Crystal record: CeCoNiSb2 (P4/nmm)

CeCoNiSb2 was derived from LaCoNiAs2 (P4/nmm) by replacing La by Ce, then replacing As by Sb.

GPAW relaxed the cell in PBEsol, with GPAW's PBE PAW data sets, plane waves to 650 eV, Gaussian smearing of 0.1 eV. That geometry also served for SOGGA (VASP). A copy was also relaxed with the machine-learned potential SevenNet-l3i5 and r2SCAN (VASP).

Computing times, on virtual CPUs of a shared AMD EPYC server
Method | k-points | One run
PBEsol (GPAW) | 8×8×4 | 4 min on 8 CPUs
SOGGA (VASP) | 8×8×4 | not given
r2SCAN (VASP) | 8×8×4 | not given
SevenNet-l3i5 | n/a | under 1 s on 1 CPU
One run is the wall time to compute the 10-atom cell from scratch, at fixed geometry with those k-points, plus any analysis of its bands, orbitals and charges, which differs between methods.

The properties listed below are for a state with no moment on Co or Ni. SOGGA is a GGA for solids, which keeps the gradient expansion to second order. The density of states is a broadened average over interpolated bands, and can be 20% or more from the value at the Fermi level itself.

The crystal is tetragonal (P4/nmm). Its primitive cell in POSCAR format:
CeCoNiSb2
1.0
3.1017 0 3.1017
3.1017 0 -3.1017
0 9.6914 0
Co Ni Sb Ce
2 2 4 2
Direct
0.5 0 0.6185
0 0.5 0.3815
0 0 0
0.5 0.5 0
0 0 0.5
0.5 0.5 0.5
0.5 0 0.8698
0 0.5 0.1302
0.5 0 0.2421
0 0.5 0.7579

Property | Method and value
Formation energy (eV/atom) | PBEsol gives −0.606, SevenNet-l3i5 gives −0.581
Volume per atom (Å³) | PBEsol gives 18.65, SevenNet-l3i5 gives 19.56, r2SCAN gives 19.14
Density of states at E_F (states/eV per atom) | PBEsol gives 1.62, r2SCAN gives 1.07, SOGGA gives 1.37

It has no band gap in PBEsol, and the states at the Fermi level are mainly Ce f. In VASP, PBEsol gives a density of states at E_F of 1.40 states/eV per atom.

At 0 K, SevenNet-l3i5 finds it unstable, with imaginary vibration at the zone centre (down to 49i cm⁻¹).